Computed properties of V4FeZn (P4/mmm)

V4FeZn was derived from Ti4FeZn (P4/mmm) by replacing Ti by V.

Method
PBEsol: plane-wave DFT (our DFT code), gave the structure
MACE-MPA-0: machine-learned potential, relaxed for itself
r2SCAN-L: meta-GGA DFT (VASP), at the PBEsol geometry

Computing times, on virtual CPUs of a shared AMD EPYC server
Method | k-points | One run
PBEsol (our DFT code) | 12×12×4 | 53 s on 1 CPU
r2SCAN (GPAW) | 12×12×4 | not given
r2SCAN-L (VASP) | 12×12×4 | not given
MACE-MPA-0 | n/a | under 1 s on 1 CPU
One run is the wall time to compute the 6-atom cell from scratch, at fixed geometry with those k-points, plus any analysis of its bands, orbitals and charges, which differs between methods.

r2SCAN-L is an orbital-free form of r2SCAN, which takes the density's Laplacian in place of the kinetic energy density. The density of states is a broadened average over interpolated bands, and can be 20% or more from the value at the Fermi level itself. Bulk V4FeZn was computed with parallel spins. At its relaxed geometry under PBEsol, one antiparallel start ends within 15 meV per magnetic atom, so the true order is left open.

Structure
{"space_group": "P4/mmm (No. 123)", "abc_angstrom": [2.927, 2.927, 8.783], "angles": [90, 90, 90], "sites": [["V", "2g", 0, 0, 0.3231], ["V", "2h", 0.5, 0.5, 0.1602], ["Fe", "1a", 0, 0, 0], ["Zn", "1d", 0.5, 0.5, 0.5]]}

Properties
Property | PBEsol | MACE-MPA-0 | r2SCAN-L
Formation energy (eV/atom) | −0.015 | −0.008 | n/a
Spin moment per atom (μB) | 0.01 | n/a | 0.01
Volume per atom (Å³) | 12.54 | 13.43 | n/a
Bulk modulus (GPa) | n/a | 184 | n/a
Density of states at E_F (states/eV per atom) | 1.03 | n/a | 0.92
Highest phonon at Γ (cm⁻¹) | 315 | 251 | n/a

It has no band gap in PBEsol, and the states at the Fermi level are mainly V d. The hybrid HSE06 in our DFT code has no result, as its electronic state failed the program's own checks.

Stability
At 0 K, PBEsol finds no imaginary vibration at the zone centre.